Relaxed structures: PbSiGe2

A uniaxial stress strained PbSiGe2 along [11-20]. Positive strain is tensile. The atoms and the rest of the lattice relaxed, so that the only stress is the imposed one.

PbSiGe2 (P3m1), -0.75% uniaxial strain along [11-20], relaxed in PBEsol (VASP):
{"group": "Cm", "cell": {"a": 7.237, "b": 4.137, "c": 6.925, "beta": 90.03}, "sites": [["Ge", "2a", 0.0006, 0, 0.5444], ["Ge", "2a", 0.3329, 0, 0.4332], ["Pb", "2a", 0.0006, 0, 0.9374], ["Si", "2a", 0.3326, 0, 0.085]]}

PbSiGe2 (P3m1), -1.5% uniaxial strain along [11-20], relaxed in PBEsol (VASP):
{"group": "Cm", "cell": {"a": 7.255, "b": 4.105, "c": 6.932, "beta": 90.06}, "sites": [["Ge", "2a", 0.0011, 0, 0.5446], ["Ge", "2a", 0.3325, 0, 0.4331], ["Pb", "2a", 0.0012, 0, 0.937], ["Si", "2a", 0.3318, 0, 0.0854]]}

PbSiGe2 (P3m1), -2.25% uniaxial strain along [11-20], relaxed in PBEsol (VASP):
{"group": "Cm", "cell": {"a": 7.275, "b": 4.074, "c": 6.939, "beta": 90.09}, "sites": [["Ge", "2a", 0.0017, 0, 0.5447], ["Ge", "2a", 0.3321, 0, 0.433], ["Pb", "2a", 0.0019, 0, 0.9366], ["Si", "2a", 0.331, 0, 0.0857]]}

PbSiGe2 (P3m1), -2.25% uniaxial strain along [11-20], other dimensions held, relaxed in PBEsol (VASP):
{"group": "Cm", "cell": {"a": 7.219, "b": 4.074, "c": 6.918, "beta": 90.0}, "sites": [["Ge", "2a", 0.0012, 0, 0.5448], ["Ge", "2a", 0.3323, 0, 0.4331], ["Pb", "2a", 0.0016, 0, 0.9362], ["Si", "2a", 0.3316, 0, 0.0859]]}
